Relaxed structures from a DFT study of interstitial Si in ZrO2 (Pca21)

They can include metastable forms and reference structures, such as a clean host or a free molecule. Learned potentials proposed many of the starting structures, and made any amorphous part.

A periodic cell (O64SiZr32, charge +1, atomic moments summing to 0.7 μB), relaxed in r2SCAN:
97
Lattice="10.5722 0 0 5.2861 -10.1442 0 5.2861 0 -10.1948" pbc="T T T"
Zr 16.075 -8.965 -10.181
Zr 13.325 -1.283 -10.17
Zr 19.896 -8.506 -9.96
O 12.004 -5.304 -8.966
O 14.645 -4.921 -8.966
O 9.332 -4.84 -8.957
O 6.895 -0.105 -9.049
O 14.708 -9.951 -8.923
O 17.255 -5.22 -8.93
O 11.949 -0.298 -8.9
O 19.831 -10.134 -8.745
O 11.232 -7.988 -8.366
O 16.564 -7.979 -8.351
O 8.618 -7.252 -8.393
O 13.925 -7.245 -8.377
O 6.024 -2.852 -8.4
O 11.291 -2.935 -8.394
O 13.953 -2.328 -8.417
O 8.66 -2.186 -8.368
Zr 10.428 -6.279 -7.687
Zr 15.713 -6.264 -7.669
Zr 7.776 -3.882 -7.652
Zr 13.043 -3.946 -7.669
Zr 10.426 -1.212 -7.665
Zr 18.258 -9.03 -7.561
Zr 13.109 -8.929 -7.63
Zr 5.107 -1.253 -7.589
O 14.444 -9.964 -6.367
O 6.528 -5.273 -6.397
O 11.796 -5.294 -6.396
O 9.162 -4.886 -6.4
O 14.454 -4.9 -6.408
O 6.52 -0.199 -6.446
O 9.141 -9.976 -6.295
O 11.767 -0.21 -6.338
O 7.21 -2.88 -5.851
O 7.203 -7.961 -5.752
O 12.521 -7.978 -5.807
O 9.862 -7.267 -5.848
O 15.151 -7.265 -5.84
O 12.515 -2.908 -5.828
O 4.56 -2.214 -5.818
O 9.857 -2.211 -5.837
Zr 10.731 -8.972 -5.163
Zr 16.013 -8.942 -5.068
Zr 8.11 -6.254 -5.134
Zr 13.387 -6.253 -5.126
Zr 5.46 -3.916 -5.125
Zr 10.733 -3.902 -5.142
Zr 8.111 -1.202 -5.133
Zr 13.359 -1.206 -5.081
O 6.715 -5.261 -3.872
O 11.988 -5.258 -3.857
O 9.357 -4.878 -3.854
O 14.622 -4.872 -3.88
O 6.699 -0.211 -3.88
O 9.379 -9.948 -3.828
O 14.627 -9.947 -3.814
O 11.998 -0.178 -3.825
O 11.28 -7.963 -3.3
O 13.96 -7.263 -3.306
O 8.655 -7.234 -3.267
O 6.01 -2.902 -3.296
O 11.277 -2.837 -3.307
O 8.655 -2.181 -3.295
O 6.031 -7.96 -3.219
O 3.375 -2.142 -3.248
Zr 7.872 -8.992 -2.643
Zr 13.027 -8.966 -2.65
Zr 5.146 -6.228 -2.611
Zr 10.431 -6.25 -2.59
Zr 7.792 -3.91 -2.61
Zr 13.037 -3.839 -2.64
Zr 5.189 -1.168 -2.575
Zr 10.385 -1.168 -2.548
O 3.905 -4.666 -1.371
O 9.24 -9.961 -1.299
O 14.296 -9.998 -1.286
O 6.613 -5.308 -1.335
O 11.793 -5.195 -1.335
O 9.197 -4.863 -1.307
O 1.421 -0.279 -1.322
O 6.521 -0.144 -1.291
O 12.687 -7.871 -0.761
O 7.255 -2.938 -0.772
O 9.962 -7.235 -0.73
O 4.625 -6.854 -0.719
O 1.971 -2.92 -0.714
O 4.719 -2.176 -0.708
O 9.887 -2.146 -0.741
O 7.428 -8.113 -0.642
Si 6.342 -9.27 -0.12
Zr 13.335 -5.946 -0.106
Zr 8.165 -6.237 -0.037
Zr 5.506 -3.959 -0.048
Zr 10.716 -3.84 -0.021
Zr 2.992 -1.299 -0.048

A periodic cell (O64SiZr32, charge -1, atomic moments summing to 0.7 μB), relaxed in r2SCAN:
97
Lattice="10.5722 0 0 5.2861 -10.1442 0 5.2861 0 -10.1948" pbc="T T T"
Zr 10.778 -9.063 -10.156
Zr 16.118 -8.867 -10.146
Zr 13.467 -6.23 -10.075
Zr 7.98 -1.227 -10.121
O 14.613 -10.013 -8.911
O 19.867 -9.953 -8.923
O 11.954 -5.261 -8.927
O 17.266 -5.299 -8.944
O 9.335 -4.879 -8.93
O 14.617 -4.843 -8.91
O 11.985 -0.188 -8.913
O 6.507 -0.447 -8.816
O 11.258 -2.901 -8.377
O 11.206 -8.003 -8.339
O 16.524 -7.968 -8.291
O 8.592 -7.244 -8.349
O 5.935 -2.992 -8.318
O 8.601 -2.23 -8.334
O 13.868 -2.197 -8.346
O 13.813 -7.036 -7.974
Zr 10.388 -6.255 -7.669
Zr 7.73 -3.925 -7.656
Zr 13.025 -3.925 -7.651
Zr 10.394 -1.211 -7.661
Zr 18.346 -8.978 -7.639
Zr 12.974 -8.945 -7.629
Zr 15.676 -6.227 -7.605
Zr 5.053 -1.247 -7.624
O 9.124 -9.987 -6.363
O 14.411 -9.957 -6.387
O 11.78 -5.275 -6.379
O 9.149 -4.892 -6.383
O 11.779 -0.214 -6.415
O 6.522 -5.287 -6.35
O 14.457 -4.821 -6.334
O 6.473 -0.181 -6.341
O 9.858 -7.274 -5.857
O 7.236 -8.019 -5.774
O 7.205 -2.901 -5.807
O 12.483 -2.912 -5.829
O 4.572 -2.205 -5.755
O 9.853 -2.186 -5.81
O 12.484 -7.976 -5.738
O 15.193 -7.217 -5.74
Zr 15.964 -8.998 -5.176
Zr 10.718 -8.961 -5.082
Zr 8.099 -6.272 -5.12
Zr 13.395 -6.267 -5.122
Zr 5.448 -3.918 -5.079
Zr 10.71 -3.904 -5.109
Zr 8.056 -1.188 -5.113
Zr 13.361 -1.238 -5.127
O 11.997 -5.268 -3.854
O 11.912 -0.259 -3.924
O 9.325 -9.998 -3.826
O 14.602 -9.962 -3.84
O 6.711 -5.283 -3.807
O 9.328 -4.889 -3.837
O 14.646 -4.903 -3.797
O 6.684 -0.215 -3.812
O 5.946 -7.984 -3.369
O 8.68 -7.306 -3.373
O 11.249 -2.917 -3.276
O 3.31 -2.181 -3.257
O 8.592 -2.202 -3.275
O 11.268 -7.98 -3.25
O 13.909 -7.253 -3.241
O 5.958 -2.892 -3.245
Zr 7.684 -8.986 -2.825
Zr 13.046 -8.971 -2.563
Zr 10.429 -6.246 -2.569
Zr 13.046 -3.913 -2.567
Zr 10.364 -1.213 -2.573
Zr 5.145 -6.292 -2.523
Zr 7.76 -3.918 -2.538
Zr 5.114 -1.215 -2.542
O 1.189 -0.216 -1.377
O 14.41 -9.985 -1.287
O 9.049 -9.739 -1.26
O 6.506 -5.235 -1.264
O 11.852 -5.248 -1.316
O 3.887 -4.876 -1.274
O 9.17 -4.823 -1.284
O 6.467 -0.175 -1.275
O 7.234 -7.843 -1.083
O 12.57 -7.944 -0.73
O 4.635 -7.29 -0.69
O 10.045 -7.041 -0.73
O 7.184 -2.86 -0.731
O 12.457 -2.905 -0.747
O 9.848 -2.184 -0.698
O 4.53 -2.128 -0.718
Si 8.228 -8.772 -0.014
Zr 13.407 -6.247 -0.018
Zr 5.436 -3.874 -0.027
Zr 10.738 -3.909 -0.032
Zr 8.062 -1.17 -0.01
